Relaxed structures: Fe2O3

Hydrostatic pressure was applied to Fe2O3. The atoms and the lattice relaxed at each pressure.

Fe2O3 (R-3c), at 2.5 GPa, spin-polarized, relaxed in r2SCAN (VASP) (doubtful: the run may have ended in a false, metastable or unconverged electronic or spin state):
{"group": "R-3c", "cell": {"a": 4.777, "c": 13.105}, "sites": [["Fe", "12c", 0, 0, 0.1525], ["O", "18e", 0, 0.3088, 0.75]]}

Fe2O3 (R-3c), at 2.5 GPa, spin-polarized, relaxed in PBEsol (VASP):
{"group": "R-3c", "cell": {"a": 4.697, "c": 13.178}, "sites": [["Fe", "12c", 0, 0, 0.1545], ["O", "18e", 0, 0.3142, 0.25]]}

Fe2O3 (R-3c), at 5 GPa, spin-polarized, relaxed in r2SCAN (VASP) (doubtful: the run may have ended in a false, metastable or unconverged electronic or spin state):
{"group": "R-3c", "cell": {"a": 4.761, "c": 13.073}, "sites": [["Fe", "12c", 0, 0, 0.1526], ["O", "18e", 0, 0.3093, 0.25]]}

Fe2O3 (R-3c), at 5 GPa, spin-polarized, relaxed in PBEsol (VASP):
{"group": "R-3c", "cell": {"a": 4.684, "c": 13.145}, "sites": [["Fe", "12c", 0, 0, 0.1545], ["O", "18e", 0, 0.3145, 0.25]]}

Fe2O3 (R-3c), at 10 GPa, spin-polarized, relaxed in r2SCAN (VASP) (doubtful: the run may have ended in a false, metastable or unconverged electronic or spin state):
{"group": "R-3c", "cell": {"a": 4.731, "c": 13.016}, "sites": [["Fe", "12c", 0, 0, 0.1528], ["O", "18e", 0, 0.3102, 0.75]]}

Fe2O3 (R-3c), at 10 GPa, spin-polarized, relaxed in PBEsol (VASP):
{"group": "R-3c", "cell": {"a": 4.659, "c": 13.085}, "sites": [["Fe", "12c", 0, 0, 0.1546], ["O", "18e", 0, 0.315, 0.25]]}
